Relaxed structures: In4NAs3

Biaxial strain was applied to In4NAs3 in the (010) plane. Positive strain is tensile. Indices refer to the conventional cell of the ordered crystal (Pmm2). The atoms and the rest of the lattice relaxed, so that the only stress is the imposed one.

In4NAs3 (Pmm2), relaxed in LDA (VASP):
{"group": "Pmm2", "cell": {"a": 4.054, "b": 8.225, "c": 5.697}, "sites": [["As", "1a", 0, 0, 0.7533], ["As", "2h", 0.5, 0.2717, 0.253], ["In", "1c", 0.5, 0, 0.4721], ["In", "1d", 0.5, 0.5, 0.5696], ["In", "2g", 0, 0.2844, 0.9731], ["N", "1b", 0, 0.5, 0.7528]]}

In4NAs3 (Pmm2), -2% biaxial strain in the (010) plane, relaxed in LDA (VASP):
{"group": "Pmm2", "cell": {"a": 3.973, "b": 8.355, "c": 5.583}, "sites": [["As", "1a", 0, 0, 0.76], ["As", "2h", 0.5, 0.2703, 0.2567], ["In", "1c", 0.5, 0, 0.4695], ["In", "1d", 0.5, 0.5, 0.5668], ["In", "2g", 0, 0.285, 0.9689], ["N", "1b", 0, 0.5, 0.7525]]}

In4NAs3 (Pmm2), -1% biaxial strain in the (010) plane, relaxed in LDA (VASP):
{"group": "Pmm2", "cell": {"a": 4.013, "b": 8.287, "c": 5.64}, "sites": [["As", "1a", 0, 0, 0.7564], ["As", "2h", 0.5, 0.2711, 0.2548], ["In", "1c", 0.5, 0, 0.4708], ["In", "1d", 0.5, 0.5, 0.5684], ["In", "2g", 0, 0.2847, 0.9712], ["N", "1b", 0, 0.5, 0.7526]]}

In4NAs3 (Pmm2), +1% biaxial strain in the (010) plane, relaxed in LDA (VASP):
{"group": "Pmm2", "cell": {"a": 4.094, "b": 8.168, "c": 5.754}, "sites": [["As", "1a", 0, 0, 0.7505], ["As", "2h", 0.5, 0.2722, 0.2513], ["In", "1c", 0.5, 0, 0.4735], ["In", "1d", 0.5, 0.5, 0.5703], ["In", "2g", 0, 0.2842, 0.9749], ["N", "1b", 0, 0.5, 0.7532]]}

In4NAs3 (Pmm2), +2% biaxial strain in the (010) plane, relaxed in LDA (VASP):
{"group": "Pmm2", "cell": {"a": 4.135, "b": 8.116, "c": 5.811}, "sites": [["As", "1a", 0, 0, 0.7478], ["As", "2h", 0.5, 0.2728, 0.2498], ["In", "1c", 0.5, 0, 0.4746], ["In", "1d", 0.5, 0.5, 0.5712], ["In", "2g", 0, 0.2839, 0.9765], ["N", "1b", 0, 0.5, 0.7539]]}

In4NAs3 (Pmm2), +2% biaxial strain in the (010) plane, other dimensions held, relaxed in LDA (VASP):
{"group": "Pmm2", "cell": {"a": 4.135, "b": 8.224, "c": 5.811}, "sites": [["As", "1a", 0, 0, 0.7499], ["As", "2h", 0.5, 0.2714, 0.2508], ["In", "1c", 0.5, 0, 0.475], ["In", "1d", 0.5, 0.5, 0.5687], ["In", "2g", 0, 0.2847, 0.9753], ["N", "1b", 0, 0.5, 0.7544]]}
